SrZn2AlGe (I4mm)

This crystal was modelled from SrZn2GaGe (I4mm) by replacing Ga by Al.

We optimised the atoms and lattice with plane-wave r2SCAN in our DFT code, keeping the symmetry. For comparison we relaxed it with the hybrid HSE06 (our DFT code).

Computing times, on virtual CPUs of a shared AMD EPYC server
Method | k-points | One run
r2SCAN (our DFT code) | 10×10×10 | 47 s on 1 CPU
MS-PBEl (VASP) | 10×10×10 | not given
LAK (VASP) | 10×10×10 | not given
HSE06 (our DFT code) | 8×8×8 | 65 s on 6 CPUs
HISS (our DFT code) | 8×8×8 | 54 s on 6 CPUs
One run is the wall time to compute the 5-atom cell from scratch, at fixed geometry with those k-points, plus any analysis of its bands, orbitals and charges, which differs between methods.

The plasma energy is the unscreened one, from the bands' slopes on the Fermi surface, which was sampled on a fine grid of its own, and not on the k-mesh. It is not the plasmon's energy, which is shifted by transitions between bands. Among metals that have been measured, Drude fits to optical data mostly come within 10% of such values for simple and noble metals. They are up to about 40% lower for transition metals and their compounds, and lower still for strongly correlated ones. The mean over directions is a root mean square, and can be far from the value in any one direction: here the values in the basal plane and along c differ by a factor of up to 1.6. The resistivity is only the part that phonons cause in a perfect, ordered crystal, by the Boltzmann equation with harmonic phonons and no thermal expansion. In tests, half of 74 compounds measured 1.1 to 2 times r2SCAN's value, or 1.2 to 2.1 times PBEsol's, in part from their defects. A quarter measured more, carbides often several times as much, and a few about a third less than was computed. The mean over directions is the inverse of the mean conductivity, and is near a polycrystal's value. HSE06 tends to make a metal's bands too wide and its moments too large, so a GGA is often nearer to measurement.

{"space_group": "I4mm (No. 107)", "abc_angstrom": [4.324, 4.324, 10.893], "angles": [90, 90, 90], "sites": [["Zn", "4b", 0, 0.5, 0.2503], ["Al", "2a", 0, 0, 0.6199], ["Ge", "2a", 0, 0, 0.3859], ["Sr", "2a", 0, 0, 0.9971]]}

Property | r2SCAN | HSE06
Formation energy (eV/atom) | −0.382 | −0.350
Volume per atom (Å³) | 20.37 | 20.77
Resistivity from phonons at 300 K (mean over directions), in μΩ cm | 17.4 | n/a
Drude plasma energy (mean over directions), in eV | 4.62 | n/a

It has no band gap in r2SCAN. It has none in HSE06 or HISS either.

At 0 K, r2SCAN finds no imaginary vibration in a supercell of 135 atoms.